Relaxed structures: CoCu7

In CoCu7, one Cu atom in 28 (site 4 of 5) was replaced by Fe, Ni or Au. All runs used one cell of 32 atoms, in which the atoms and the lattice relaxed.

CoCu7 (P2/m), spin-polarized, relaxed in r2SCAN:
{"group": "P2/m", "cell": {"a": 4.373, "b": 2.532, "c": 8.419, "beta": 100.35}, "sites": [["Co", "1g", 0.5, 0, 0.5], ["Cu", "1a", 0, 0, 0], ["Cu", "1e", 0.5, 0.5, 0], ["Cu", "1f", 0, 0.5, 0.5], ["Cu", "2m", 0.249, 0, 0.7497], ["Cu", "2n", 0.2521, 0.5, 0.2496]]}

Fe substituting for Cu (site 4 of 5) in CoCu7 (P2/m), 1 in 28, spin-polarized, relaxed in r2SCAN:
32
Lattice="-4.4004 5.0384 0.0026 -4.4004 -5.0384 0.0026 2.9288 0 8.2594" pbc="T T T"
Cu -4.405 0.001 0.013
Cu -6.61 1.26 0.021
Cu -4.405 2.518 0.013
Cu -3.666 -3.779 2.072
Cu -5.862 -2.519 2.068
Cu -1.462 -2.514 2.073
Cu -3.652 -1.264 2.067
Cu -5.862 -0.005 2.076
Cu -1.462 -0.001 2.065
Cu -3.653 1.26 2.079
Cu -3.652 3.783 2.067
Cu -5.118 -1.262 4.13
Cu -0.717 -1.257 4.127
Co -2.919 -0.027 4.142
Cu -5.094 1.26 4.115
Cu -0.744 1.26 4.133
Co -2.919 2.546 4.142
Co -2.917 -5.004 4.154
Co -2.917 -2.553 4.154
Fe -2.251 -3.779 6.1
Cu -0.014 -2.523 6.192
Cu -2.217 -1.252 6.2
Cu -4.414 0.004 6.195
Cu -0.035 -0.005 6.201
Cu -2.227 1.26 6.215
Cu -0.035 2.524 6.201
Cu -2.217 3.772 6.2
Cu 2.923 0 8.248
Cu -1.477 -2.519 8.251
Cu -3.676 -1.257 8.26
Cu 0.725 -1.262 8.257
Cu 0.729 1.26 8.26

Fe substituting for Cu (site 4 of 5) in CoCu7 (P2/m), 1 in 28, spin-polarized, relaxed in PBEsol:
32
Lattice="-4.3684 4.9967 0.0059 -4.3684 -4.9967 0.0059 2.9013 0 8.203" pbc="T T T"
Cu -2.192 -1.252 0.008
Cu -6.561 -1.246 0.014
Cu -4.375 0 0.014
Cu -6.559 1.249 0.013
Cu -4.375 2.498 0.014
Cu -3.631 -3.748 2.078
Cu -5.822 -2.5 2.063
Cu -1.458 -2.496 2.062
Cu -3.633 -1.249 2.074
Cu -5.826 -0.002 2.068
Cu -1.454 0.001 2.057
Cu -3.627 1.249 2.07
Cu -3.633 3.747 2.074
Co -2.896 -2.503 4.139
Cu -5.089 -1.253 4.108
Cu -0.721 -1.246 4.102
Co -7.264 0.005 4.145
Co -2.9 -0.003 4.115
Cu -5.066 1.249 4.092
Cu -0.72 1.249 4.11
Co -2.9 2.501 4.115
Fe -2.243 -3.748 6.042
Cu -0.021 -2.506 6.145
Cu -2.207 1.249 6.148
Cu -2.209 -1.239 6.153
Cu -4.389 0.007 6.151
Cu -0.028 -0.008 6.161
Cu -0.028 2.507 6.161
Cu -2.209 3.737 6.153
Cu -1.475 -4.992 8.195
Cu -1.475 -2.503 8.195
Cu 0.718 1.249 8.195

Ni substituting for Cu (site 4 of 5) in CoCu7 (P2/m), 1 in 28, spin-polarized, relaxed in r2SCAN:
32
Lattice="-4.3834 5.0383 0.0026 -4.3834 -5.0383 0.0026 2.9173 0 8.2609" pbc="T T T"
Cu -4.384 -0.002 0.01
Cu -6.578 1.26 0.013
Cu -4.384 2.521 0.01
Cu -3.648 -3.779 2.07
Cu -5.844 -2.518 2.069
Cu -1.459 -2.516 2.072
Cu -3.642 -1.265 2.062
Cu -5.843 -0.003 2.075
Cu -1.461 -0.002 2.066
Cu -3.644 1.26 2.074
Cu -3.642 3.785 2.062
Co -2.919 -5.032 4.148
Co -2.919 -2.525 4.148
Cu -5.106 -1.261 4.134
Cu -0.722 -1.258 4.131
Co -2.915 -0.004 4.143
Cu -5.116 1.26 4.128
Cu -0.736 1.26 4.135
Co -2.915 2.523 4.143
Ni -2.216 -3.779 6.158
Cu -0.017 -2.527 6.191
Cu -2.204 -1.265 6.201
Cu -4.4 0.008 6.194
Cu -0.007 0.002 6.2
Cu -2.207 1.26 6.217
Cu -0.007 2.517 6.2
Cu -2.204 3.784 6.201
Cu -1.472 -5.031 8.247
Cu -1.472 -2.527 8.247
Cu -3.661 -1.255 8.259
Cu 0.722 -1.264 8.256
Cu 0.733 1.26 8.25

Ni substituting for Cu (site 4 of 5) in CoCu7 (P2/m), 1 in 28, spin-polarized, relaxed in PBEsol:
32
Lattice="-4.367 4.9704 -0.0023 -4.367 -4.9704 -0.0023 2.9157 0 8.2182" pbc="T T T"
Cu -6.553 -1.24 -0.003
Cu -2.186 -1.246 -0.001
Cu -4.369 -0.001 -0.001
Cu -6.551 1.243 0
Cu -4.369 2.486 -0.001
Cu -3.631 -3.728 2.073
Cu -1.457 -2.484 2.065
Cu -3.631 -1.244 2.068
Cu -5.824 -0.001 2.062
Cu -1.455 0.001 2.055
Cu -3.629 1.243 2.065
Cu -1.455 2.484 2.055
Cu -3.631 3.73 2.068
Co -2.9 -4.967 4.126
Co -2.9 -2.489 4.126
Cu -5.087 -1.247 4.106
Cu -0.72 -1.238 4.108
Co -2.906 -0.001 4.108
Cu -5.092 1.243 4.109
Cu -0.724 1.243 4.109
Co -2.906 2.486 4.108
Ni -2.195 -3.728 6.118
Cu -2.188 -1.247 6.148
Cu -2.188 1.243 6.146
Cu -2.188 3.733 6.148
Cu -4.36 -2.486 6.158
Cu -0.007 -2.491 6.156
Cu -4.374 0.006 6.154
Cu 0.007 0.001 6.16
Cu -1.455 -4.965 8.205
Cu -1.455 -2.49 8.205
Cu 0.74 1.243 8.198

Au substituting for Cu (site 4 of 5) in CoCu7 (P2/m), 1 in 28, spin-polarized, relaxed in r2SCAN:
32
Lattice="-4.4106 5.0822 0.0032 -4.4106 -5.0822 0.0032 2.9344 0 8.3288" pbc="T T T"
Cu -6.613 -1.278 0.01
Cu -2.202 -1.263 0.007
Cu -4.421 0.007 0.013
Cu -4.421 2.534 0.013
Cu -4.39 -2.509 0.052
Cu -2.237 1.271 0.057
Cu -4.39 5.05 0.052
Cu -3.668 -3.812 2.078
Cu -5.875 -2.539 2.104
Cu -1.477 -2.538 2.072
Cu -3.669 -1.252 2.078
Cu -5.888 -0.003 2.075
Cu -1.465 -0.002 2.101
Cu -3.669 1.271 2.092
Cu -3.669 3.793 2.078
Co -2.966 -2.504 4.114
Cu -5.122 1.271 4.114
Co -2.966 5.046 4.114
Cu -5.15 -1.263 4.159
Cu -0.739 -1.278 4.155
Co -2.929 0.001 4.171
Cu -0.735 1.271 4.166
Co -2.929 2.54 4.171
Cu -4.371 -0.022 6.244
Cu -0.055 -0.024 6.246
Cu -4.371 2.563 6.244
Cu -0.055 2.565 6.246
Au -2.217 -3.812 6.253
Cu -2.217 -1.222 6.255
Cu -2.217 1.271 6.257
Cu -2.217 3.764 6.255
Cu -3.684 1.271 8.33

Au substituting for Cu (site 4 of 5) in CoCu7 (P2/m), 1 in 28, spin-polarized, relaxed in PBEsol:
32
Lattice="-4.3996 5.003 -0.0052 -4.3996 -5.003 -0.0052 2.9429 0 8.282" pbc="T T T"
Cu -4.38 -2.475 0.047
Cu -6.596 -1.258 -0.003
Cu -2.197 -1.243 0.003
Cu -4.411 0.006 0
Cu -2.23 1.251 0.049
Cu -4.411 2.495 0
Cu -4.38 4.977 0.047
Cu -3.654 -3.752 2.092
Cu -1.475 -2.499 2.06
Cu -3.66 -1.233 2.078
Cu -5.874 -0.003 2.055
Cu -1.46 -0.001 2.088
Cu -3.658 1.251 2.078
Cu -1.46 2.503 2.088
Cu -3.66 3.734 2.078
Co -2.944 -2.456 4.096
Cu -0.728 -1.257 4.129
Cu -5.128 -1.245 4.124
Co -2.921 0.006 4.126
Cu -5.105 1.251 4.079
Cu -0.723 1.251 4.14
Co -2.921 2.495 4.126
Co -2.944 4.957 4.096
Au -2.196 -3.752 6.199
Cu -2.197 -1.202 6.188
Cu -4.347 -0.018 6.193
Cu -0.037 -0.019 6.206
Cu -2.198 1.251 6.185
Cu -4.347 2.519 6.193
Cu -0.037 2.521 6.206
Cu -2.197 3.703 6.188
Cu -3.658 1.251 8.272
